Relaxed structures: WN

In WN, every N atom was replaced by C or P. Each began in the structure of WN, and the atoms and the lattice relaxed within its symmetry.

WC (P-6m2), held on the lattice of WN, relaxed in PBEsol (VASP):
{"group": "P-6m2", "cell": {"a": 2.847, "c": 2.878}, "sites": [["C", "1e", "2/3", "1/3", 0], ["W", "1b", 0, 0, 0.5]]}
